VCoNiSi3 (R3m)

The starting structure is that of CoSi2 (Fm-3m), with 1/2 of the Co replaced by Ni and 1/4 of the Si replaced by V in one ordered arrangement.

Method
Structure relaxed by PBEsol in the program Quantum ESPRESSO. Relaxed separately: the machine-learned potential MACE-MPA-0.

Computing times, on virtual CPUs of a shared server
Method | k-points | One run
PBEsol (Quantum ESPRESSO) | 8×8×8 | 83 s on 4 CPUs
MACE-MPA-0 | n/a | under 1 s on 1 CPU
One run is the wall time to compute the 6-atom cell from scratch, at fixed geometry with those k-points, plus any analysis of its bands, orbitals and charges, which differs between methods.

The properties listed below are for a state with no moment on Co or Ni.

Properties
Property | PBEsol | MACE-MPA-0
Band gap (eV) | 0.40 | n/a
Formation energy (eV/atom) | −0.494 | −0.383
Volume per atom (Å³) | 12.88 | 13.47
Bulk modulus (GPa) | n/a | 157
Shear modulus (GPa) | n/a | 63
Highest TO phonon at Γ (cm⁻¹) | n/a | 331

In PBEsol the gap is indirect.

Stability
At 0 K, PBEsol in the program GPAW finds no imaginary vibration at the zone centre.

Structure
The crystal is trigonal (R3m). Its primitive cell in extended XYZ format, in Å:
6
Lattice="3.7777 0 0 -1.8889 -3.2716 0 0 2.1811 -6.251" pbc="T T T"
Si 1.889 -1.091 -3.881
Si 1.889 1.091 -5.441
Si 0 0 -2.363
V 0 -2.181 -0.817
Co 0 -2.181 -3.112
Ni 0 0 -0.014